Relaxed structures from a DFT study of interstitial P in NbO2 (I41/a)

They can include metastable forms and reference structures, such as a clean host or a free molecule. Learned potentials proposed many of the starting structures, and made any amorphous part.

A periodic cell (Nb32O64P, charge -2, net moment 1 μB), relaxed in HSE06:
97
Lattice="-6.8629 -6.8629 -2.9952 -6.8629 6.8629 -2.9952 0 0 -11.981" pbc="T T T"
O -12.027 0.174 -16.429
O -7.037 -5.179 -15.01
O -10.61 -1.68 -14.95
O -10.122 1.789 -15.027
O -7.061 1.781 -14.984
Nb -8.614 -1.696 -14.771
Nb -8.604 1.854 -13.696
Nb -5.097 4.992 -13.655
O -5.253 -3.61 -13.479
O -8.609 -3.297 -13.461
Nb -5.602 -1.605 -13.506
O -5.275 0.285 -13.508
O -11.961 0.367 -13.529
O -5.132 3.069 -13.463
O -8.606 3.827 -13.472
O -8.634 -0.074 -13.44
Nb -8.562 -1.683 -12.204
Nb -5.312 -5.173 -12.113
O -3.846 -1.735 -12.066
Nb -1.962 -1.704 -12.135
O -3.228 1.614 -12.094
O -6.483 5.085 -12.067
O -7.247 -5.181 -11.991
O -10.682 -1.708 -12.024
O -9.936 1.763 -11.963
O -7.202 1.806 -12.044
Nb -8.431 5.157 -11.869
O -6.579 -1.71 -11.815
Nb -11.829 1.68 -11.815
Nb -5.259 1.7 -11.826
Nb -1.766 1.608 -10.664
O -5.082 0.172 -10.607
O -4.851 3.152 -10.638
O -8.823 3.767 -10.622
O -5.108 -3.776 -10.514
O -8.665 -3.101 -10.535
O -1.697 -0.369 -10.504
O -8.656 -0.329 -10.516
Nb -8.624 -4.995 -10.373
O -11.839 0.201 -10.405
Nb -5.306 5.208 -10.378
Nb -5.16 -1.864 -10.28
Nb -8.395 1.66 -10.349
O -7.036 -5.043 -9.079
Nb -5.182 1.607 -9.08
O -10.652 -1.793 -8.979
O -6.682 -1.827 -8.989
O -3.627 -1.658 -9.036
O -3.141 1.619 -9.042
O -9.917 1.73 -8.995
P -6.78 3.477 -9.006
Nb -8.344 5.233 -9.046
Nb -8.752 -1.677 -8.857
O -7.114 0.893 -8.931
O -6.54 6.029 -8.906
Nb -5.133 -1.601 -7.683
Nb -8.442 1.882 -7.654
O -1.784 -0.258 -7.571
Nb -5.273 4.972 -7.607
O -11.949 0.327 -7.489
O -5.077 -3.63 -7.433
O -8.57 -3.246 -7.447
O -8.667 -0.21 -7.433
O -5.104 0.299 -7.39
O -4.92 2.989 -7.364
O -8.82 3.888 -7.372
Nb -12.011 -1.582 -7.292
Nb -8.424 -1.717 -6.172
Nb -5.189 -5.16 -6.148
O -7.108 -5.171 -6.004
O -10.448 -1.744 -5.979
O -6.47 -1.73 -5.978
O -3.727 -1.679 -5.994
O -3.196 1.637 -5.972
O -7.179 1.75 -5.995
O -9.953 1.754 -6.011
O -6.582 5.142 -5.949
Nb -11.851 1.708 -5.794
Nb -5.235 1.717 -5.801
Nb -8.531 5.15 -5.817
Nb -1.647 1.625 -4.71
Nb -4.921 -1.877 -4.553
O -5.098 -3.786 -4.48
O -8.577 -3.102 -4.51
O -8.562 -0.316 -4.527
O -5.159 0.19 -4.474
O -5.15 3.239 -4.511
O -8.578 3.64 -4.53
O -1.756 -0.305 -4.411
Nb -8.539 -4.998 -4.343
Nb -8.58 1.579 -4.341
O -6.563 -1.74 -3.218
Nb -4.975 1.702 -3.152
O -3.908 -1.685 -2.963
O -3.084 1.724 -3.006
O -6.656 5.127 -2.982
O -1.733 -0.197 -1.521

A periodic cell (Nb32O64P, charge -3), relaxed in HSE06:
97
Lattice="-6.8629 -6.8629 -2.9952 -6.8629 6.8629 -2.9952 0 0 -11.981" pbc="T T T"
O -11.697 0.258 -16.304
O -7.05 1.672 -14.979
O -10.608 -1.739 -14.937
O -10.083 1.796 -14.876
Nb -8.72 -1.72 -14.762
P -7.128 6.37 -13.864
Nb -5.159 -1.569 -13.639
Nb -8.539 1.846 -13.629
Nb -5.142 5.014 -13.602
O -5.136 0.341 -13.466
O -5.121 3.018 -13.52
O -5.169 -3.603 -13.434
O -8.553 -3.245 -13.43
O -8.586 -0.173 -13.41
O -11.967 0.335 -13.446
O -8.635 3.769 -13.439
Nb -12.01 -1.579 -13.284
Nb -5.25 -5.102 -12.111
Nb -8.455 -1.7 -12.102
Nb -1.908 -1.727 -12.127
O -3.878 -1.819 -12.024
O -6.541 -1.72 -11.972
O -9.96 1.732 -11.965
O -7.158 1.754 -11.981
O -3.19 1.782 -12.013
O -7.181 -5.121 -11.871
O -10.47 -1.744 -11.893
Nb -11.856 1.704 -11.781
Nb -5.24 1.738 -11.82
O -6.398 5.029 -11.849
O -8.518 3.777 -10.714
Nb -1.653 1.512 -10.603
O -2.541 -0.305 -10.48
O -12.068 0.159 -10.46
O -5.198 0.189 -10.54
O -5.039 3.224 -10.468
O -5.17 -3.767 -10.431
O -8.58 -3.136 -10.429
O -8.562 -0.271 -10.432
Nb -8.571 -5.044 -10.306
Nb -5.152 -1.841 -10.31
Nb -8.562 1.749 -10.276
Nb -4.997 1.684 -9.166
Nb -1.589 -1.511 -9.125
O -7.043 -5.21 -9.015
O -10.642 -1.691 -8.993
O -6.691 -1.734 -9.019
O -10.19 1.679 -8.961
Nb -8.716 4.776 -9.046
O -6.683 5.072 -8.981
O -3.676 -1.819 -8.946
O -3.065 1.709 -8.915
O -6.974 1.758 -8.937
Nb -8.737 -1.699 -8.809
Nb -5.179 -1.603 -7.663
Nb -8.595 1.859 -7.718
Nb -5.152 4.974 -7.631
O -8.576 -3.256 -7.494
O -1.694 -0.414 -7.528
O -8.579 -0.176 -7.494
O -12.106 0.316 -7.463
O -5.139 0.294 -7.463
O -5.126 3.072 -7.46
O -5.232 -3.642 -7.44
Nb -12.053 -1.596 -7.305
O -8.589 3.815 -7.34
Nb -8.469 -1.715 -6.16
Nb -5.277 -5.176 -6.141
O -7.25 -5.176 -5.972
O -10.524 -1.767 -5.991
O -3.733 -1.805 -6.018
O -6.558 -1.721 -5.961
O -3.221 1.622 -6.021
O -10.015 1.744 -6.035
O -7.205 1.731 -5.99
O -6.536 5.146 -5.988
Nb -11.905 1.711 -5.769
Nb -5.303 1.683 -5.825
Nb -8.444 5.158 -5.774
Nb -1.707 1.499 -4.654
O -1.711 -0.403 -4.556
O -4.974 3.186 -4.571
O -8.675 3.602 -4.581
O -5.12 -3.757 -4.531
O -8.649 -3.058 -4.503
O -8.635 -0.308 -4.498
O -5.125 0.159 -4.545
Nb -8.562 -4.978 -4.327
Nb -5.156 -1.875 -4.315
Nb -8.608 1.61 -4.316
Nb -4.989 1.714 -3.176
O -6.616 4.531 -3.197
O -7.033 -4.863 -3.12
O -6.697 -1.705 -3.04
O -3.637 -1.678 -3.015
O -3.068 1.672 -3.017
O -1.792 -0.179 -1.498

A periodic cell (Nb32O64P, net moment 1 μB), relaxed in HSE06:
97
Lattice="-6.8629 -6.8629 -2.9952 -6.8629 6.8629 -2.9952 0 0 -11.981" pbc="T T T"
Nb -11.989 -1.604 -16.692
O -11.95 0.358 -16.272
O -7.044 -5.255 -14.987
O -10.589 -1.788 -15.008
O -9.851 1.803 -15.011
Nb -8.699 -1.715 -14.814
O -7.235 1.74 -14.75
Nb -5.132 -1.962 -13.628
O -5.156 -3.854 -13.545
O -8.631 -3.232 -13.479
O -8.542 -0.176 -13.508
O -5.17 0.218 -13.522
Nb -8.842 1.873 -13.457
O -5.145 3.085 -13.516
O -8.629 3.776 -13.486
P -13.1 0.1 -13.406
O -11.33 0.366 -13.446
Nb -5.314 1.644 -12.276
Nb -8.427 -1.683 -12.188
Nb -1.829 -1.704 -12.18
O -7.311 -4.939 -12.065
O -6.541 4.974 -12.094
O -6.487 -1.719 -11.963
O -3.773 -1.702 -11.987
O -7.22 1.703 -12.008
O -3.258 1.692 -11.989
O -10.369 -1.722 -11.869
O -9.952 1.807 -11.912
Nb -8.399 5.122 -11.866
Nb -5.29 -5.11 -11.783
Nb -1.716 1.581 -10.689
O -5.186 2.969 -10.691
O -8.57 3.603 -10.583
Nb -8.636 -4.851 -10.473
O -5.116 -3.593 -10.477
O -8.527 -0.311 -10.515
O -1.74 -0.333 -10.46
O -12.08 0.317 -10.496
O -5.153 0.421 -10.533
O -8.538 -3.015 -10.426
Nb -5.13 -1.494 -10.313
Nb -8.567 1.577 -10.327
Nb -5.039 4.899 -10.264
Nb -5.233 -5.091 -9.081
O -6.639 -1.654 -8.997
O -10.594 -1.65 -8.99
O -3.617 -1.644 -8.991
O -10.136 1.697 -9.042
O -3.141 1.727 -8.993
O -7.034 1.766 -8.98
Nb -5.054 2.061 -8.976
O -6.734 4.843 -8.858
O -7.32 -4.958 -8.802
Nb -8.707 -1.65 -8.787
O -12.015 0.377 -7.703
Nb -8.624 1.848 -7.722
Nb -5.115 4.999 -7.677
Nb -5.121 -1.484 -7.626
O -5.197 -3.644 -7.467
O -8.637 -3.188 -7.479
O -1.314 -0.156 -7.459
O -5.132 0.398 -7.474
O -8.537 -0.15 -7.411
O -8.671 3.731 -7.447
Nb -11.981 -1.586 -7.268
O -5.062 3.056 -7.271
Nb -5.302 -5.086 -6.227
Nb -1.782 -1.78 -6.166
Nb -8.426 -1.711 -6.155
O -7.216 1.75 -6.166
O -7.253 -5.157 -6.018
O -3.726 -1.754 -6.008
O -6.482 -1.743 -5.973
Nb -11.823 1.348 -6.006
O -9.95 1.606 -5.977
O -6.518 5.142 -6.009
O -10.382 -1.684 -5.918
O -3.156 1.666 -5.915
Nb -8.405 5.13 -5.84
Nb -5.292 1.679 -5.707
O -5.139 -3.909 -4.535
O -8.526 -3.118 -4.513
O -1.714 -0.355 -4.518
O -5.109 0.061 -4.489
Nb -1.855 1.549 -4.473
Nb -8.208 1.59 -4.488
O -8.524 3.602 -4.506
O -8.475 -0.278 -4.449
O -5.153 3.265 -4.448
Nb -8.598 -5.006 -4.323
Nb -5.113 -1.921 -4.325
Nb -5.273 1.661 -3.195
O -6.64 -1.799 -3.03
O -3.622 -1.792 -2.99
O -3.139 1.715 -3.015
O -6.727 5.19 -2.954
O -1.735 -0.193 -1.579

A periodic cell (Nb32O64P, charge +1), relaxed in DD-RSH-CAM:
97
Lattice="-6.8629 -6.8629 -2.9952 -6.8629 6.8629 -2.9952 0 0 -11.981" pbc="T T T"
O -11.996 0.178 -16.539
O -10.641 -1.653 -14.988
O -10.228 1.629 -15.023
O -7.007 1.831 -14.987
Nb -8.925 4.56 -14.994
O -7.346 -4.182 -14.926
Nb -8.746 -1.664 -14.798
Nb -5.18 -1.527 -13.664
Nb -8.619 1.826 -13.745
Nb -5.093 5.006 -13.686
Nb -8.506 -5.082 -13.537
O -5.192 -3.764 -13.488
O -8.625 -0.147 -13.496
O -5.121 0.331 -13.461
O -8.769 -3.113 -13.403
O -12.068 0.384 -13.448
Nb -12.044 -1.56 -13.327
O -5.102 3.051 -13.28
O -8.528 3.749 -13.312
Nb -5.309 -5.218 -12.245
Nb -8.43 -1.63 -12.163
O -7.213 1.667 -12.133
O -3.828 -1.904 -12.004
O -6.548 -1.731 -12.012
P -0.644 -0.013 -12.004
O -6.516 5.199 -12.045
O -7.271 -5.163 -11.913
O -10.532 -1.592 -11.939
O -9.952 1.783 -11.948
O -3.13 1.76 -11.942
Nb -5.243 1.679 -11.707
Nb -8.418 5.138 -11.733
O -1.609 -0.47 -10.764
O -5.172 -3.869 -10.676
O -8.62 -3.023 -10.65
Nb -11.993 -1.572 -10.625
O -5.118 0.071 -10.462
Nb -8.204 1.544 -10.471
O -5.181 3.302 -10.483
O -8.463 3.618 -10.456
O -8.498 -0.328 -10.435
O -12.017 0.353 -10.414
Nb -8.633 -4.976 -10.29
Nb -5.149 -1.898 -10.232
Nb -5.136 1.688 -9.182
O -3.497 -1.738 -9.056
O -7.032 -5.018 -8.95
Nb -4.974 -4.885 -8.999
O -10.587 -1.793 -8.984
O -3.13 1.679 -9.012
Nb -8.689 -2.021 -8.944
O -6.704 -1.891 -8.939
O -9.843 1.656 -8.915
O -6.669 5.194 -8.865
O -7.203 1.674 -8.79
Nb -8.632 -4.996 -7.735
Nb -5.078 -1.908 -7.685
O -8.576 -0.4 -7.462
O -1.686 -0.184 -7.454
O -11.954 0.209 -7.505
O -5.173 0.196 -7.549
O -5.189 3.152 -7.481
O -8.556 3.739 -7.459
Nb -8.784 1.574 -7.427
O -5.079 -3.876 -7.261
O -8.55 -3.082 -7.25
Nb -5.278 1.647 -6.3
Nb -8.424 5.156 -6.269
Nb -1.828 -1.708 -6.164
O -7.287 -5.184 -6.041
O -10.413 -1.708 -6.025
O -6.492 -1.721 -6.014
O -3.729 -1.738 -5.959
O -7.205 1.65 -5.983
O -9.938 1.675 -5.999
O -3.346 1.663 -5.986
Nb -8.401 -1.587 -5.864
O -6.561 5.178 -5.937
Nb -5.417 -5.205 -5.774
O -5.137 3.024 -4.701
O -8.581 3.754 -4.724
O -5.166 -3.755 -4.527
O -8.652 -2.978 -4.521
O -8.534 -0.281 -4.454
O -1.724 -0.26 -4.49
O -5.153 0.363 -4.53
Nb -8.517 -4.982 -4.35
Nb -5.121 -1.525 -4.357
Nb -8.593 1.799 -4.298
Nb -5.087 4.988 -4.299
Nb -5.668 -5.214 -3.019
O -6.647 -1.62 -3.045
Nb -5.03 2.071 -2.994
O -6.766 5.326 -3.019
O -3.61 -1.651 -2.948
O -3.138 1.787 -2.95
O -1.6 -0.443 -1.285

A periodic cell (Nb32O64P, charge -1), relaxed in DD-RSH-CAM:
97
Lattice="-6.8629 -6.8629 -2.9952 -6.8629 6.8629 -2.9952 0 0 -11.981" pbc="T T T"
Nb -12.008 -1.617 -16.693
O -12.009 0.338 -16.286
O -7.038 -5.239 -14.955
O -10.589 -1.813 -15.025
O -10.066 1.817 -15.025
O -7.049 1.739 -14.941
Nb -8.71 -1.704 -14.813
Nb -5.156 -1.973 -13.633
Nb -8.587 1.872 -13.64
O -5.187 -3.837 -13.542
O -8.609 -3.22 -13.488
O -8.528 -0.171 -13.491
O -5.177 0.246 -13.52
O -11.308 0.269 -13.487
O -5.161 3.062 -13.498
O -8.611 3.784 -13.491
P -13.012 0.129 -13.361
Nb -8.448 -1.685 -12.179
Nb -1.847 -1.712 -12.181
Nb -5.292 1.627 -12.235
Nb -11.871 1.776 -12.085
O -6.546 4.999 -12.077
O -7.331 -4.971 -12.026
O -6.501 -1.703 -11.974
O -3.786 -1.698 -12.003
O -7.182 1.694 -11.982
O -3.238 1.699 -11.973
O -9.874 1.768 -11.945
Nb -8.407 5.131 -11.85
Nb -5.266 -5.102 -11.77
O -10.376 -1.727 -11.849
O -5.178 2.966 -10.681
Nb -1.708 1.584 -10.632
O -5.139 -3.572 -10.48
O -8.516 -0.317 -10.465
O -1.745 -0.335 -10.471
O -12.059 0.312 -10.495
O -5.144 0.412 -10.527
O -8.562 3.62 -10.549
O -8.568 -3.021 -10.422
Nb -8.629 -4.884 -10.329
Nb -5.145 -1.528 -10.309
Nb -8.587 1.584 -10.341
Nb -5.033 4.898 -10.267
O -10.606 -1.677 -8.971
O -6.638 -1.665 -8.982
O -3.627 -1.639 -8.998
O -10.115 1.696 -9.002
O -7.042 1.774 -8.969
O -3.145 1.762 -8.964
Nb -5.044 2.05 -8.979
O -7.171 -4.941 -8.903
O -6.733 4.859 -8.859
Nb -8.719 -1.666 -8.793
O -12.027 0.367 -7.7
Nb -8.607 1.848 -7.678
Nb -5.129 5.002 -7.68
Nb -5.124 -1.499 -7.627
O -5.134 -3.643 -7.478
O -8.621 -3.21 -7.455
O -1.389 -0.166 -7.453
O -5.155 0.385 -7.498
O -8.559 -0.161 -7.41
O -8.671 3.734 -7.437
Nb -12.001 -1.59 -7.272
O -5.121 3.055 -7.296
Nb -5.319 -5.097 -6.252
Nb -1.79 -1.755 -6.167
Nb -8.441 -1.71 -6.142
O -7.203 -5.136 -6
O -6.491 -1.739 -5.979
O -3.741 -1.725 -5.987
Nb -11.883 1.317 -6.007
O -10.029 1.625 -5.979
O -7.202 1.722 -6.009
O -3.279 1.694 -6.049
O -6.535 5.143 -5.997
O -10.41 -1.727 -5.94
Nb -8.421 5.152 -5.853
Nb -5.32 1.68 -5.746
Nb -1.787 1.602 -4.665
O -8.582 3.626 -4.568
O -5.148 -3.885 -4.539
O -8.517 -3.117 -4.496
O -8.56 -0.313 -4.49
O -1.708 -0.319 -4.52
O -5.148 0.132 -4.484
O -5.149 3.211 -4.455
Nb -8.572 -5.007 -4.312
Nb -5.135 -1.95 -4.34
Nb -8.564 1.595 -4.31
Nb -4.989 1.664 -3.164
O -6.64 -1.759 -3.043
O -3.663 -1.742 -3.006
O -6.737 5.17 -2.969
O -3.095 1.714 -2.945
O -1.721 -0.188 -1.564

A periodic cell (Nb32O64P, charge -2, net moment 1 μB), relaxed in DD-RSH-CAM:
97
Lattice="-6.8629 -6.8629 -2.9952 -6.8629 6.8629 -2.9952 0 0 -11.981" pbc="T T T"
O -12.024 0.181 -16.424
O -7.043 -5.182 -15.013
O -10.117 1.788 -15.017
O -7.068 1.78 -14.979
O -10.612 -1.682 -14.947
Nb -8.622 -1.698 -14.772
Nb -8.603 1.847 -13.689
Nb -5.102 4.998 -13.651
O -5.251 -3.614 -13.481
O -8.606 -3.296 -13.463
Nb -5.588 -1.605 -13.511
O -5.269 0.283 -13.509
O -11.969 0.374 -13.525
O -5.136 3.075 -13.461
O -8.601 3.826 -13.474
O -8.63 -0.081 -13.438
Nb -8.557 -1.687 -12.205
Nb -5.308 -5.168 -12.112
O -3.836 -1.737 -12.066
Nb -1.96 -1.706 -12.136
O -3.223 1.62 -12.088
O -6.487 5.097 -12.065
O -7.241 -5.181 -11.992
O -10.684 -1.709 -12.026
O -9.94 1.762 -11.961
O -7.202 1.795 -12.041
Nb -8.437 5.155 -11.879
O -6.569 -1.712 -11.829
Nb -11.831 1.69 -11.818
Nb -5.257 1.702 -11.832
Nb -1.764 1.61 -10.658
O -5.088 0.176 -10.617
O -4.875 3.146 -10.646
O -8.803 3.776 -10.633
O -5.114 -3.77 -10.514
O -8.659 -3.11 -10.538
O -1.704 -0.368 -10.508
O -8.646 -0.335 -10.514
Nb -8.62 -4.999 -10.371
O -11.85 0.213 -10.41
Nb -5.3 5.216 -10.379
Nb -5.16 -1.856 -10.281
Nb -8.398 1.65 -10.349
O -7.043 -5.051 -9.071
Nb -5.178 1.593 -9.075
O -10.642 -1.789 -8.979
O -6.679 -1.82 -8.994
O -3.633 -1.663 -9.034
O -3.141 1.62 -9.042
O -9.912 1.73 -8.997
P -6.775 3.481 -9.01
Nb -8.341 5.241 -9.041
Nb -8.746 -1.686 -8.857
O -7.118 0.903 -8.929
O -6.538 6.018 -8.906
Nb -5.137 -1.603 -7.682
O -1.778 -0.267 -7.579
Nb -8.447 1.869 -7.649
Nb -5.265 4.981 -7.608
O -11.951 0.321 -7.493
O -5.083 -3.63 -7.429
O -8.567 -3.246 -7.438
O -8.658 -0.223 -7.433
O -5.107 0.298 -7.387
O -4.93 2.991 -7.359
O -8.802 3.887 -7.367
Nb -12.006 -1.584 -7.291
Nb -8.432 -1.722 -6.166
Nb -5.197 -5.156 -6.147
O -7.106 -5.172 -6.005
O -10.451 -1.743 -5.97
O -6.479 -1.727 -5.977
O -3.736 -1.683 -5.986
O -3.194 1.641 -5.977
O -9.96 1.749 -6.006
O -7.179 1.745 -5.992
O -6.576 5.145 -5.949
Nb -11.856 1.708 -5.798
Nb -5.237 1.72 -5.806
Nb -8.515 5.147 -5.823
Nb -1.654 1.628 -4.709
Nb -4.931 -1.873 -4.556
O -5.101 -3.783 -4.482
O -8.575 -3.111 -4.506
O -8.565 -0.31 -4.523
O -5.158 0.199 -4.475
O -5.153 3.238 -4.518
O -8.577 3.644 -4.536
O -1.748 -0.302 -4.41
Nb -8.542 -5.006 -4.341
Nb -8.583 1.582 -4.338
O -6.56 -1.735 -3.205
Nb -4.98 1.706 -3.153
O -3.915 -1.69 -2.978
O -3.095 1.726 -3.004
O -6.648 5.13 -2.983
O -1.737 -0.203 -1.525

A periodic cell (Nb32O64P, charge -3), relaxed in DD-RSH-CAM:
97
Lattice="-6.8629 -6.8629 -2.9952 -6.8629 6.8629 -2.9952 0 0 -11.981" pbc="T T T"
O -11.727 0.271 -16.31
O -7.053 1.676 -14.976
O -10.603 -1.73 -14.939
O -10.079 1.787 -14.879
Nb -8.716 -1.721 -14.767
P -7.134 6.355 -13.854
Nb -5.163 -1.569 -13.637
Nb -8.541 1.84 -13.628
Nb -5.133 5.01 -13.598
O -5.139 0.336 -13.467
O -5.126 3.016 -13.521
O -5.173 -3.599 -13.424
O -8.554 -3.239 -13.433
O -8.585 -0.178 -13.41
O -11.967 0.332 -13.443
O -8.638 3.76 -13.44
Nb -12.01 -1.579 -13.288
Nb -5.247 -5.095 -12.108
Nb -8.463 -1.701 -12.106
Nb -1.918 -1.734 -12.128
O -3.883 -1.81 -12.022
O -6.55 -1.716 -11.97
O -9.966 1.729 -11.962
O -7.153 1.75 -11.98
O -3.185 1.775 -12.022
O -7.18 -5.124 -11.873
O -10.473 -1.747 -11.888
Nb -11.859 1.703 -11.782
Nb -5.238 1.736 -11.82
O -6.393 5.034 -11.846
O -8.52 3.775 -10.7
Nb -1.66 1.514 -10.599
O -2.526 -0.305 -10.473
O -12.063 0.165 -10.455
O -5.191 0.194 -10.538
O -5.04 3.219 -10.472
O -5.166 -3.761 -10.431
O -8.577 -3.138 -10.427
O -8.565 -0.273 -10.429
Nb -8.569 -5.038 -10.311
Nb -5.159 -1.836 -10.311
Nb -8.562 1.738 -10.278
Nb -5.001 1.687 -9.164
Nb -1.6 -1.527 -9.116
O -7.047 -5.207 -9.02
O -3.689 -1.812 -8.952
O -10.635 -1.699 -8.995
O -6.69 -1.734 -9.02
O -10.185 1.688 -8.957
Nb -8.715 4.786 -9.047
O -6.677 5.075 -8.982
O -3.07 1.711 -8.911
O -6.979 1.755 -8.938
Nb -8.734 -1.701 -8.806
Nb -5.182 -1.605 -7.662
Nb -8.592 1.853 -7.715
Nb -5.151 4.978 -7.63
O -8.574 -3.252 -7.492
O -1.695 -0.425 -7.532
O -8.583 -0.179 -7.495
O -12.095 0.314 -7.461
O -5.14 0.289 -7.464
O -5.131 3.079 -7.46
O -5.228 -3.646 -7.441
O -8.585 3.817 -7.351
Nb -12.043 -1.595 -7.31
Nb -8.47 -1.715 -6.16
Nb -5.271 -5.173 -6.139
O -7.246 -5.178 -5.972
O -10.524 -1.767 -5.985
O -3.727 -1.806 -6.019
O -6.563 -1.72 -5.961
O -3.214 1.628 -6.025
O -10.017 1.749 -6.031
O -7.195 1.728 -5.989
O -6.538 5.152 -5.984
Nb -11.902 1.726 -5.77
Nb -5.297 1.682 -5.827
Nb -8.446 5.154 -5.781
Nb -1.706 1.502 -4.654
O -1.711 -0.396 -4.556
O -5.125 0.163 -4.55
O -4.982 3.178 -4.568
O -8.664 3.603 -4.587
O -5.126 -3.748 -4.533
O -8.643 -3.066 -4.501
O -8.632 -0.302 -4.499
Nb -8.56 -4.984 -4.333
Nb -5.158 -1.869 -4.315
Nb -8.605 1.612 -4.316
Nb -4.991 1.712 -3.173
O -6.604 4.555 -3.204
O -7.037 -4.882 -3.121
O -6.695 -1.702 -3.043
O -3.643 -1.681 -3.014
O -3.071 1.672 -3.021
O -1.788 -0.19 -1.5

A periodic cell (Nb32O64P, net moment 1 μB), relaxed in DD-RSH-CAM:
97
Lattice="-6.8629 -6.8629 -2.9952 -6.8629 6.8629 -2.9952 0 0 -11.981" pbc="T T T"
Nb -11.992 -1.603 -16.688
O -11.951 0.365 -16.28
O -7.051 -5.255 -14.985
O -10.586 -1.786 -15
O -9.839 1.8 -14.996
Nb -8.698 -1.715 -14.813
O -7.232 1.735 -14.761
Nb -5.133 -1.957 -13.631
O -5.16 -3.846 -13.544
O -8.628 -3.225 -13.478
O -8.547 -0.182 -13.507
O -5.168 0.228 -13.518
Nb -8.827 1.875 -13.454
O -5.147 3.08 -13.51
O -8.624 3.776 -13.486
P -13.102 0.099 -13.407
O -11.352 0.377 -13.448
Nb -5.307 1.645 -12.272
Nb -8.432 -1.682 -12.185
Nb -1.826 -1.703 -12.177
O -7.319 -4.943 -12.071
O -6.551 4.984 -12.1
O -6.492 -1.716 -11.969
O -3.771 -1.706 -11.991
O -7.211 1.701 -12.01
O -3.251 1.696 -11.991
O -10.377 -1.729 -11.871
O -9.947 1.804 -11.926
Nb -8.405 5.122 -11.869
Nb -5.304 -5.109 -11.786
Nb -1.716 1.585 -10.69
O -5.187 2.961 -10.681
O -8.565 3.606 -10.591
Nb -8.637 -4.845 -10.475
O -5.129 -3.6 -10.481
O -8.533 -0.305 -10.519
O -1.745 -0.327 -10.46
O -12.074 0.324 -10.494
O -5.148 0.413 -10.539
O -8.535 -3.015 -10.425
Nb -5.133 -1.501 -10.317
Nb -8.564 1.581 -10.33
Nb -5.038 4.891 -10.262
Nb -8.642 5.075 -9.157
Nb -5.238 -5.09 -9.079
O -10.59 -1.654 -8.987
O -3.626 -1.653 -8.999
O -6.635 -1.648 -8.999
O -10.128 1.702 -9.041
O -3.144 1.734 -8.994
O -7.035 1.76 -8.98
Nb -5.055 2.047 -8.974
O -6.729 4.847 -8.854
O -7.332 -4.963 -8.802
Nb -8.706 -1.649 -8.788
O -12.009 0.382 -7.691
Nb -8.617 1.841 -7.721
Nb -5.117 4.996 -7.671
Nb -5.122 -1.489 -7.627
O -5.2 -3.651 -7.461
O -8.631 -3.178 -7.477
O -1.31 -0.167 -7.46
O -5.126 0.388 -7.469
O -8.542 -0.156 -7.406
O -8.664 3.722 -7.447
Nb -11.983 -1.591 -7.27
O -5.065 3.052 -7.279
Nb -5.288 -5.089 -6.221
Nb -8.433 -1.712 -6.153
O -7.216 1.743 -6.157
O -7.244 -5.161 -6.024
O -3.722 -1.756 -6.009
O -6.488 -1.738 -5.975
Nb -11.822 1.364 -6.005
O -9.954 1.61 -5.979
O -6.525 5.142 -6.009
O -10.39 -1.681 -5.916
O -3.139 1.672 -5.903
Nb -8.409 5.126 -5.839
Nb -5.285 1.681 -5.711
O -5.141 -3.902 -4.536
O -8.527 -3.124 -4.515
O -1.718 -0.356 -4.515
O -5.111 0.069 -4.488
Nb -1.843 1.542 -4.463
Nb -8.212 1.59 -4.486
O -8.522 3.606 -4.501
O -8.479 -0.272 -4.446
O -5.158 3.264 -4.448
Nb -8.594 -5.008 -4.329
Nb -5.117 -1.912 -4.33
Nb -5.267 1.666 -3.197
O -6.636 -1.794 -3.034
O -3.628 -1.794 -2.996
O -3.135 1.716 -3.021
O -6.723 5.197 -2.953
O -1.735 -0.199 -1.583
